Cs4Hg2PAs (P-6m2)

This crystal was derived from K4Na2PSb (P-6m2) by replacing Sb by As, then replacing K by Cs, then replacing Na by Hg.

Method
We optimised the atoms and lattice with plane-wave r2SCAN in our DFT code, keeping the symmetry. We then ran the hybrid HSE06 (our DFT code) and TM (VASP) on the result. For comparison we relaxed it with PBEsol (our DFT code).

Computing times, on virtual CPUs of a shared Intel Xeon server
Method | k-points | One run
r2SCAN (our DFT code) | 9×9×3 | 2.8 min on 1 CPU
r2SCAN (GPAW) | 9×9×3 | not given
PBEsol (our DFT code) | 9×9×3 | 2 min on 2 CPUs
TM (VASP) | 9×9×3 | not given
r2SCAN+SOC (our DFT code) | 9×9×3 | 3.9 min on 2 CPUs
HSE06 (our DFT code) | 9×9×3 | 2 min on 12 CPUs
HSEsol (our DFT code) | 5×5×2 | 2.1 min on 2 CPUs
One run is the wall time to compute the 8-atom cell from scratch, at fixed geometry with those k-points, plus any analysis of its bands, orbitals and charges, which differs between methods.

A machine-learned potential finds that this structure, once disturbed, distorts and gains at least 68 meV per atom. The formation energy's elemental references include orthorhombic P. HSE06 tends to make a metal's bands too wide and its moments too large, so a GGA is often nearer to measurement. TM is Tao and Mo's meta-GGA, which comes from an expansion of the density matrix. The density of states is a broadened average over interpolated bands, and can be 20% or more from the value at the Fermi level itself.

Structure
The crystal is hexagonal (P-6m2). Its primitive cell in extended XYZ format, in Å:
8
Lattice="5.4742 0 0 -2.7371 4.7408 0 0 0 12.2149" pbc="T T T"
Hg 2.737 1.58 0
Hg 2.737 1.58 6.107
P 0 3.161 6.107
Cs 0 0 4.225
Cs 0 0 7.99
Cs 0 3.161 1.946
Cs 0 3.161 10.269
As 0 0 0

Properties
Method | Formation energy (eV/atom) | Volume per atom (Å³) | Density of states at E_F (states/eV per atom)
r2SCAN | −0.246 | 39.62 | 0.66
HSE06 | n/a | n/a | 0.52
PBEsol | −0.177 | 37.84 | 0.77
TM | n/a | n/a | 0.93

It has no band gap in r2SCAN. It has none in HSE06 either. The machine-learned potential PET-OMAD-S has no result, as its cell changes shape by over a third as it relaxes.